Relaxed structures: TiNbMo4Ru2

Films of TiNbMo4Ru2 with (11-20) faces were cut to different thicknesses. Each has the bulk's composition, and bare surfaces. Indices refer to the conventional cell of the ordered crystal (R-3m). On the cubic axes of the simpler crystal in which Ti and Nb aren't told apart, (11-20) is of the type {110}. The in-plane lattice was held at the bulk's, and all atoms relaxed.

TiNbMo4Ru2 (R-3m), relaxed in PBEsol:
{"group": "R-3m", "cell": {"a": 4.401, "c": 21.527}, "sites": [["Mo", "6c", 0, 0, 0.1246], ["Mo", "6c", 0, 0, 0.3746], ["Nb", "3a", 0, 0, 0], ["Ru", "6c", 0, 0, 0.2469], ["Ti", "3b", 0, 0, 0.5]]}

The (11-20) surface of TiNbMo4Ru2 (R-3m), 4.4 Å film, relaxed in r2SCAN:
16
Lattice="7.6604 -0.001 0 -2.5614 7.2336 0 0 0 15.2005" pbc="T T F"
Nb -1.281 3.617 6.428
Ti 3.83 0 6.461
Mo 6.464 0.901 6.648
Ru 1.338 1.791 6.649
Mo 3.797 2.776 6.646
Mo 1.302 4.456 6.646
Ru 3.761 5.441 6.649
Mo -1.365 6.332 6.648
Mo 2.582 0.839 8.554
Ru 5.042 1.824 8.552
Mo -0.084 2.715 8.552
Mo 5.183 4.518 8.552
Ru 0.057 5.408 8.552
Mo 2.517 6.393 8.554
Ti 2.549 3.616 8.74
Nb 0 0 8.772

The (11-20) surface of TiNbMo4Ru2 (R-3m), 4.4 Å film, relaxed in PBEsol:
16
Lattice="7.6122 0 0 -2.5444 7.1854 0 0 0 15.2005" pbc="T T F"
Nb -1.272 3.593 6.44
Ti 3.806 0 6.474
Mo 6.421 0.893 6.647
Ru 1.325 1.785 6.639
Mo 3.773 2.757 6.65
Mo 1.295 4.428 6.65
Ru 3.743 5.401 6.639
Mo -1.354 6.292 6.647
Mo 2.567 0.836 8.551
Ru 5.015 1.808 8.562
Mo -0.081 2.699 8.553
Mo 5.149 4.486 8.553
Ru 0.053 5.378 8.562
Mo 2.5 6.35 8.551
Ti 2.534 3.593 8.726
Nb 0 0 8.76

The (11-20) surface of TiNbMo4Ru2 (R-3m), 6.6 Å film, relaxed in r2SCAN:
24
Lattice="7.6604 -0.001 0 -2.5614 7.2336 0 0 0 17.401" pbc="T T F"
Ti 3.83 0 6.383
Mo 6.428 0.919 6.543
Nb -1.281 3.617 6.475
Mo -1.329 6.314 6.543
Mo 3.831 2.769 6.579
Mo 1.268 4.463 6.579
Ru 1.365 1.789 6.676
Ru 3.734 5.444 6.676
Nb 0 0 8.7
Mo 2.582 0.877 8.7
Ru 5.037 1.73 8.7
Mo -0.104 2.731 8.7
Ti 2.549 3.616 8.7
Mo 5.203 4.501 8.7
Ru 0.062 5.503 8.7
Mo 2.517 6.356 8.7
Ru 1.365 1.789 10.725
Ru 3.734 5.444 10.725
Mo 3.831 2.769 10.822
Mo 1.268 4.463 10.822
Mo 6.428 0.919 10.858
Nb -1.281 3.617 10.926
Mo -1.329 6.314 10.858
Ti 3.83 0 11.018

The (11-20) surface of TiNbMo4Ru2 (R-3m), 6.6 Å film, relaxed in PBEsol:
24
Lattice="7.6122 0 0 -2.5444 7.1854 0 0 0 17.401" pbc="T T F"
Ti 3.806 0 6.42
Nb -1.272 3.593 6.472
Mo 6.39 0.922 6.562
Mo 3.809 2.752 6.592
Mo 1.259 4.433 6.592
Mo -1.322 6.263 6.562
Ru 1.344 1.779 6.681
Ru 3.723 5.406 6.681
Nb 0 0 8.7
Mo 2.565 0.877 8.7
Ru 5.007 1.719 8.7
Mo -0.102 2.727 8.7
Ti 2.534 3.593 8.7
Mo 5.17 4.459 8.7
Ru 0.061 5.467 8.7
Mo 2.503 6.308 8.7
Ru 1.344 1.779 10.72
Ru 3.723 5.406 10.72
Mo 6.39 0.922 10.839
Mo 3.809 2.752 10.809
Mo 1.259 4.433 10.809
Mo -1.322 6.263 10.839
Nb -1.272 3.593 10.929
Ti 3.806 0 10.981

The (11-20) surface of TiNbMo4Ru2 (R-3m), 8.8 Å film, relaxed in r2SCAN:
32
Lattice="7.6604 -0.001 0 -2.5614 7.2336 0 0 0 19.6014" pbc="T T F"
Ti 3.83 0 6.443
Nb -1.281 3.617 6.442
Mo 6.435 0.886 6.554
Ru 1.36 1.821 6.645
Mo 3.831 2.729 6.575
Mo 1.268 4.504 6.575
Ru 3.739 5.411 6.645
Mo -1.336 6.347 6.554
Mo -0.052 2.712 8.638
Mo 5.151 4.521 8.638
Nb 0 0 8.717
Mo 2.55 0.867 8.7
Ru 5.021 1.793 8.672
Ti 2.549 3.616 8.699
Ru 0.078 5.44 8.672
Mo 2.549 6.366 8.7
Ti 3.83 0 10.902
Ru 1.359 1.823 10.929
Mo 3.83 2.749 10.902
Nb -1.281 3.617 10.884
Mo 1.269 4.484 10.902
Ru 3.74 5.41 10.929
Mo 6.432 0.904 10.964
Mo -1.333 6.328 10.964
Mo 2.548 0.887 13.027
Ru 5.02 1.795 12.957
Mo -0.055 2.73 13.048
Mo 5.154 4.503 13.048
Ru 0.079 5.438 12.957
Mo 2.551 6.345 13.027
Nb 0 0 13.159
Ti 2.549 3.616 13.159

The (11-20) surface of TiNbMo4Ru2 (R-3m), 8.8 Å film, relaxed in PBEsol:
32
Lattice="7.6122 0 0 -2.5444 7.1854 0 0 0 19.6014" pbc="T T F"
Ti 3.806 0 6.476
Nb -1.272 3.593 6.463
Mo 6.392 0.887 6.578
Mo 3.81 2.713 6.597
Mo 1.258 4.473 6.597
Mo -1.324 6.298 6.578
Ru 1.345 1.809 6.656
Ru 3.723 5.376 6.656
Nb 0 0 8.723
Mo 2.536 0.866 8.706
Ru 4.995 1.78 8.687
Mo -0.05 2.698 8.65
Ti 2.534 3.593 8.706
Mo 5.118 4.487 8.65
Ru 0.073 5.406 8.687
Mo 2.532 6.32 8.706
Ti 3.806 0 10.895
Ru 1.345 1.813 10.915
Mo 3.804 2.727 10.896
Nb -1.272 3.593 10.879
Mo 1.264 4.458 10.896
Ru 3.722 5.373 10.915
Mo 6.39 0.895 10.951
Mo -1.322 6.291 10.951
Ru 4.995 1.784 12.945
Ru 0.073 5.402 12.945
Mo 2.53 0.88 13.005
Mo -0.052 2.706 13.024
Mo 5.119 4.48 13.024
Mo 2.537 6.305 13.005
Nb 0 0 13.139
Ti 2.534 3.593 13.126

The (11-20) surface of TiNbMo4Ru2 (R-3m), 11.0 Å film, relaxed in r2SCAN:
40
Lattice="7.6604 -0.001 0 -2.5614 7.2336 0 0 0 21.8019" pbc="T T F"
Ti 3.83 0 6.413
Nb -1.281 3.617 6.435
Mo 6.404 0.91 6.563
Ru 1.359 1.799 6.649
Mo 3.824 2.741 6.574
Mo 1.275 4.492 6.574
Ru 3.74 5.433 6.649
Mo -1.305 6.323 6.563
Ru 5.046 1.762 8.637
Mo -0.051 2.736 8.64
Mo 5.15 4.497 8.64
Ru 0.053 5.471 8.637
Nb 0 0 8.699
Mo 2.563 0.895 8.698
Ti 2.549 3.616 8.706
Mo 2.536 6.337 8.698
Ti 3.83 0 10.901
Mo 6.393 0.934 10.901
Ru 1.332 1.801 10.901
Mo 3.84 2.739 10.901
Nb -1.281 3.617 10.901
Mo 1.259 4.494 10.901
Ru 3.767 5.432 10.901
Mo -1.294 6.299 10.901
Nb 0 0 13.103
Mo 2.563 0.895 13.104
Ti 2.549 3.616 13.096
Mo 2.536 6.337 13.104
Ru 5.046 1.762 13.165
Mo -0.051 2.736 13.162
Mo 5.15 4.497 13.162
Ru 0.053 5.471 13.165
Mo 6.404 0.91 15.239
Ru 1.359 1.799 15.153
Mo 3.824 2.741 15.228
Mo 1.275 4.492 15.228
Ru 3.74 5.433 15.153
Mo -1.305 6.323 15.239
Ti 3.83 0 15.389
Nb -1.281 3.617 15.366

The (11-20) surface of TiNbMo4Ru2 (R-3m), 11.0 Å film, relaxed in PBEsol:
40
Lattice="7.6122 0 0 -2.5444 7.1854 0 0 0 21.8019" pbc="T T F"
Ti 3.806 0 6.452
Nb -1.272 3.593 6.458
Mo 6.363 0.909 6.589
Mo 3.802 2.724 6.6
Mo 1.266 4.462 6.6
Mo -1.296 6.277 6.589
Ru 1.34 1.788 6.666
Ru 3.728 5.397 6.666
Nb 0 0 8.712
Mo 2.548 0.892 8.71
Ru 5.018 1.751 8.661
Mo -0.048 2.722 8.657
Ti 2.534 3.593 8.719
Mo 5.116 4.464 8.657
Ru 0.05 5.435 8.661
Mo 2.519 6.293 8.71
Ti 3.806 0 10.901
Mo 6.348 0.925 10.901
Ru 1.321 1.788 10.901
Mo 3.815 2.717 10.901
Nb -1.272 3.593 10.901
Mo 1.252 4.468 10.901
Ru 3.747 5.397 10.901
Mo -1.28 6.26 10.901
Nb 0 0 13.09
Mo 2.548 0.892 13.092
Ru 5.018 1.751 13.141
Mo -0.048 2.722 13.144
Ti 2.534 3.593 13.083
Mo 5.116 4.464 13.144
Ru 0.05 5.435 13.141
Mo 2.519 6.293 13.092
Ru 1.34 1.788 15.136
Ru 3.728 5.397 15.136
Mo 6.363 0.909 15.213
Mo 3.802 2.724 15.202
Mo 1.266 4.462 15.202
Mo -1.296 6.277 15.213
Ti 3.806 0 15.35
Nb -1.272 3.593 15.344
